Mg3CdGe2 (Pn-3m)

Mg3CdGe2 was derived from Mg2Ge (Fm-3m) by replacing 25% of the Mg by Cd in an ordered pattern.

Method
Structure relaxed by r2SCAN in our DFT code. Relaxed separately: PBEsol (GPAW) and the machine-learned potential PET-OMat-S.

Computing times, on virtual CPUs of a shared Intel Xeon server
Method | k-points | One run
r2SCAN (our DFT code) | 5×5×5 | 1.7 min on 1 CPU
r2SCAN (GPAW) | 5×5×5 | not given
PBEsol (GPAW) | 5×5×5 | not given
SCAN (VASP) | 5×5×5 | not given
HSE06 (our DFT code) | 5×5×5 | 5.5 min on 6 CPUs
PET-OMat-S | n/a | under 1 s on 1 CPU
One run is the wall time to compute the 12-atom cell from scratch, at fixed geometry with those k-points, plus any analysis of its bands, orbitals and charges, which differs between methods.

Structure
The crystal is cubic (Pn-3m). Its primitive cell in extended XYZ format, in Å:
12
Lattice="0 0 6.4002 6.4002 0 0 0 6.4002 0" pbc="T T T"
Cd 1.6 1.6 1.6
Cd 4.8 4.8 4.8
Mg 4.8 4.8 1.6
Mg 1.6 4.8 4.8
Mg 4.8 1.6 4.8
Mg 1.6 1.6 4.8
Mg 4.8 1.6 1.6
Mg 1.6 4.8 1.6
Ge 0 0 0
Ge 3.2 3.2 0
Ge 0 3.2 3.2
Ge 3.2 0 3.2

Properties
Formation energy (eV/atom): r2SCAN gives −0.243, PBEsol gives −0.189, PET-OMat-S gives −0.177
Volume per atom (Å³): r2SCAN gives 21.85, PBEsol gives 21.69, PET-OMat-S gives 22.56
Bulk modulus (GPa): PET-OMat-S gives 44

It has no band gap in r2SCAN. It has none in HSE06 either.

Stability
At 0 K, PET-OMat-S finds no imaginary vibration at the zone centre. Its r2SCAN energy of mixing from Mg2Ge and Cd2Ge in the Fm-3m structure is −3 meV/atom.